Relaxed structures: Hf4C3N

One point defect at a time was put into Hf4C3N: N vacancy; C-on-N antisite; Hf interstitial. The perfect cell has 32 atoms. Its lattice was held, and the atoms relaxed.

A neutral N vacancy in Hf4C3N (Pm-3m), 32-atom cell, relaxed in PBE (VASP):
{"group": "Im-3m", "cell": {"a": 9.238}, "sites": [["C", "24h", 0, 0.2493, 0.2493], ["Hf", "8c", 0.25, 0.25, 0.25], ["Hf", "12d", 0, 0.25, 0.5], ["Hf", "12e", 0, 0, 0.2588], ["N", "6b", 0, 0, 0.5]]}

A neutral C-on-N antisite in Hf4C3N (Pm-3m), 32-atom cell, relaxed in PBE (VASP):
{"group": "Im-3m", "cell": {"a": 9.238}, "sites": [["C", "2a", 0, 0, 0], ["C", "24h", 0, 0.2507, 0.2507], ["Hf", "8c", 0.25, 0.25, 0.25], ["Hf", "12d", 0, 0.25, 0.5], ["Hf", "12e", 0, 0, 0.2489], ["N", "6b", 0, 0, 0.5]]}

A neutral Hf interstitial in Hf4C3N (Pm-3m), 32-atom cell, relaxed in PBE (VASP):
{"group": "R3m", "cell": {"a": 13.065, "c": 8.001}, "sites": [["C", "9b", 0.083, 0.166, 0.4149], ["C", "9b", 0.1686, 0.0843, 0.0746], ["C", "18c", 0.0788, 0.411, 0.4209], ["Hf", "3a", 0, 0, 0.2056], ["Hf", "3a", 0, 0, 0.5249], ["Hf", "9b", 0.0057, 0.5028, 0.254], ["Hf", "9b", 0.0839, 0.1678, 0.9109], ["Hf", "9b", 0.2128, 0.1064, 0.594], ["Hf", "18c", 0.0896, 0.4172, 0.9156], ["N", "3a", 0, 0, 0.7728], ["N", "9b", 0.0093, 0.5047, 0.7442]]}
